Relaxed structures: Co2GaAl

In Co2GaAl, every Co atom was replaced by Ni, Ru or Ir. Each began in the structure of Co2GaAl, and the atoms and the lattice relaxed within its symmetry.

Co2GaAl (P4/mmm), relaxed in r2SCAN (VASP):
{"group": "P4/mmm", "cell": {"a": 2.835, "c": 5.651}, "sites": [["Al", "1d", 0.5, 0.5, 0.5], ["Co", "2g", 0, 0, 0.2503], ["Ga", "1c", 0.5, 0.5, 0]]}

Co2GaAl (P4/mmm), relaxed in SG4 (VASP):
{"group": "P4/mmm", "cell": {"a": 2.837, "c": 5.65}, "sites": [["Al", "1d", 0.5, 0.5, 0.5], ["Co", "2g", 0, 0, 0.2496], ["Ga", "1c", 0.5, 0.5, 0]]}

Co2GaAl (P4/mmm), relaxed in LDA (GPAW):
{"group": "P4/mmm", "cell": {"a": 2.815, "c": 5.615}, "sites": [["Al", "1d", 0.5, 0.5, 0.5], ["Co", "2g", 0, 0, 0.2502], ["Ga", "1c", 0.5, 0.5, 0]]}

Co2GaAl (P4/mmm), relaxed in r2SCAN+rVV10 (VASP):
{"group": "P4/mmm", "cell": {"a": 2.829, "c": 5.638}, "sites": [["Al", "1d", 0.5, 0.5, 0.5], ["Co", "2g", 0, 0, 0.2502], ["Ga", "1c", 0.5, 0.5, 0]]}

Co2GaAl (P4/mmm), relaxed in HSE06 (VASP):
{"group": "P4/mmm", "cell": {"a": 2.834, "c": 5.623}, "sites": [["Al", "1d", 0.5, 0.5, 0.5], ["Co", "2g", 0, 0, 0.2522], ["Ga", "1c", 0.5, 0.5, 0]]}

Co2GaAl (P4/mmm), relaxed in optB88-vdW (SIESTA):
{"group": "P4/mmm", "cell": {"a": 2.877, "c": 5.73}, "sites": [["Al", "1d", 0.5, 0.5, 0.5], ["Co", "2g", 0, 0, 0.2505], ["Ga", "1c", 0.5, 0.5, 0]]}

Ni2GaAl (P4/mmm), relaxed in r2SCAN (VASP):
{"group": "P4/mmm", "cell": {"a": 2.867, "c": 5.745}, "sites": [["Al", "1d", 0.5, 0.5, 0.5], ["Ga", "1c", 0.5, 0.5, 0], ["Ni", "2g", 0, 0, 0.2514]]}

Ni2GaAl (P4/mmm), relaxed in PBEsol (VASP):
{"group": "P4/mmm", "cell": {"a": 2.868, "c": 5.731}, "sites": [["Al", "1d", 0.5, 0.5, 0.5], ["Ga", "1c", 0.5, 0.5, 0], ["Ni", "2g", 0, 0, 0.2508]]}

Ni2GaAl (P4/mmm), relaxed in SG4 (VASP):
{"group": "P4/mmm", "cell": {"a": 2.869, "c": 5.738}, "sites": [["Al", "1d", 0.5, 0.5, 0.5], ["Ga", "1c", 0.5, 0.5, 0], ["Ni", "2g", 0, 0, 0.2508]]}

Ni2GaAl (P4/mmm), relaxed in LDA (GPAW):
{"group": "P4/mmm", "cell": {"a": 2.844, "c": 5.671}, "sites": [["Al", "1d", 0.5, 0.5, 0.5], ["Ga", "1c", 0.5, 0.5, 0], ["Ni", "2g", 0, 0, 0.2511]]}

Ni2GaAl (P4/mmm), relaxed in r2SCAN+rVV10 (VASP):
{"group": "P4/mmm", "cell": {"a": 2.859, "c": 5.731}, "sites": [["Al", "1d", 0.5, 0.5, 0.5], ["Ga", "1c", 0.5, 0.5, 0], ["Ni", "2g", 0, 0, 0.2511]]}

Ru2GaAl (P4/mmm), relaxed in r2SCAN (VASP):
{"group": "P4/mmm", "cell": {"a": 2.992, "c": 5.977}, "sites": [["Al", "1d", 0.5, 0.5, 0.5], ["Ga", "1c", 0.5, 0.5, 0], ["Ru", "2g", 0, 0, 0.2496]]}

Ru2GaAl (P4/mmm), relaxed in SG4 (VASP):
{"group": "P4/mmm", "cell": {"a": 2.983, "c": 5.964}, "sites": [["Al", "1d", 0.5, 0.5, 0.5], ["Ga", "1c", 0.5, 0.5, 0], ["Ru", "2g", 0, 0, 0.2492]]}

Ru2GaAl (P4/mmm), relaxed in LDA (GPAW):
{"group": "P4/mmm", "cell": {"a": 2.963, "c": 5.928}, "sites": [["Al", "1d", 0.5, 0.5, 0.5], ["Ga", "1c", 0.5, 0.5, 0], ["Ru", "2g", 0, 0, 0.2489]]}

Ru2GaAl (P4/mmm), relaxed in r2SCAN+rVV10 (VASP):
{"group": "P4/mmm", "cell": {"a": 2.989, "c": 5.968}, "sites": [["Al", "1d", 0.5, 0.5, 0.5], ["Ga", "1c", 0.5, 0.5, 0], ["Ru", "2g", 0, 0, 0.2493]]}

Ir2GaAl (P4/mmm), relaxed in PBEsol (VASP):
{"group": "P4/mmm", "cell": {"a": 3.008, "c": 6.005}, "sites": [["Al", "1d", 0.5, 0.5, 0.5], ["Ga", "1c", 0.5, 0.5, 0], ["Ir", "2g", 0, 0, 0.2521]]}

Ir2GaAl (P4/mmm), relaxed in SG4 (VASP):
{"group": "P4/mmm", "cell": {"a": 3.005, "c": 6.003}, "sites": [["Al", "1d", 0.5, 0.5, 0.5], ["Ga", "1c", 0.5, 0.5, 0], ["Ir", "2g", 0, 0, 0.2522]]}

Ir2GaAl (P4/mmm), relaxed in LDA (GPAW):
{"group": "P4/mmm", "cell": {"a": 2.988, "c": 5.972}, "sites": [["Al", "1d", 0.5, 0.5, 0.5], ["Ga", "1c", 0.5, 0.5, 0], ["Ir", "2g", 0, 0, 0.2524]]}

Ir2GaAl (P4/mmm), relaxed in r2SCAN+rVV10 (VASP):
{"group": "P4/mmm", "cell": {"a": 3.007, "c": 6.004}, "sites": [["Al", "1d", 0.5, 0.5, 0.5], ["Ga", "1c", 0.5, 0.5, 0], ["Ir", "2g", 0, 0, 0.2522]]}

Ir2GaAl (P4/mmm), relaxed in HSE06 (VASP):
{"group": "P4/mmm", "cell": {"a": 3.004, "c": 6.025}, "sites": [["Al", "1d", 0.5, 0.5, 0.5], ["Ga", "1c", 0.5, 0.5, 0], ["Ir", "2g", 0, 0, 0.2531]]}

Ir2GaAl (P4/mmm), relaxed in optB88-vdW (SIESTA):
{"group": "P4/mmm", "cell": {"a": 3.052, "c": 6.107}, "sites": [["Al", "1d", 0.5, 0.5, 0.5], ["Ga", "1c", 0.5, 0.5, 0], ["Ir", "2g", 0, 0, 0.2539]]}

Ir2GaAl (P4/mmm), held on the lattice of Co2GaAl, relaxed in r2SCAN (VASP):
{"group": "P4/mmm", "cell": {"a": 2.835, "c": 5.651}, "sites": [["Al", "1d", 0.5, 0.5, 0.5], ["Ga", "1c", 0.5, 0.5, 0], ["Ir", "2g", 0, 0, 0.2529]]}

Ir2GaAl (P4/mmm), held on the lattice of Co2GaAl, relaxed in PBEsol (VASP):
{"group": "P4/mmm", "cell": {"a": 2.835, "c": 5.643}, "sites": [["Al", "1d", 0.5, 0.5, 0.5], ["Ga", "1c", 0.5, 0.5, 0], ["Ir", "2g", 0, 0, 0.2527]]}

Ir2GaAl (P4/mmm), held on the lattice of Co2GaAl, relaxed in SG4 (VASP):
{"group": "P4/mmm", "cell": {"a": 2.837, "c": 5.65}, "sites": [["Al", "1d", 0.5, 0.5, 0.5], ["Ga", "1c", 0.5, 0.5, 0], ["Ir", "2g", 0, 0, 0.2527]]}

Ir2GaAl (P4/mmm), held on the lattice of Co2GaAl, relaxed in LDA (GPAW):
{"group": "P4/mmm", "cell": {"a": 2.815, "c": 5.615}, "sites": [["Al", "1d", 0.5, 0.5, 0.5], ["Ga", "1c", 0.5, 0.5, 0], ["Ir", "2g", 0, 0, 0.2535]]}

Ir2GaAl (P4/mmm), held on the lattice of Co2GaAl, relaxed in r2SCAN+rVV10 (VASP):
{"group": "P4/mmm", "cell": {"a": 2.828, "c": 5.638}, "sites": [["Al", "1d", 0.5, 0.5, 0.5], ["Ga", "1c", 0.5, 0.5, 0], ["Ir", "2g", 0, 0, 0.2528]]}
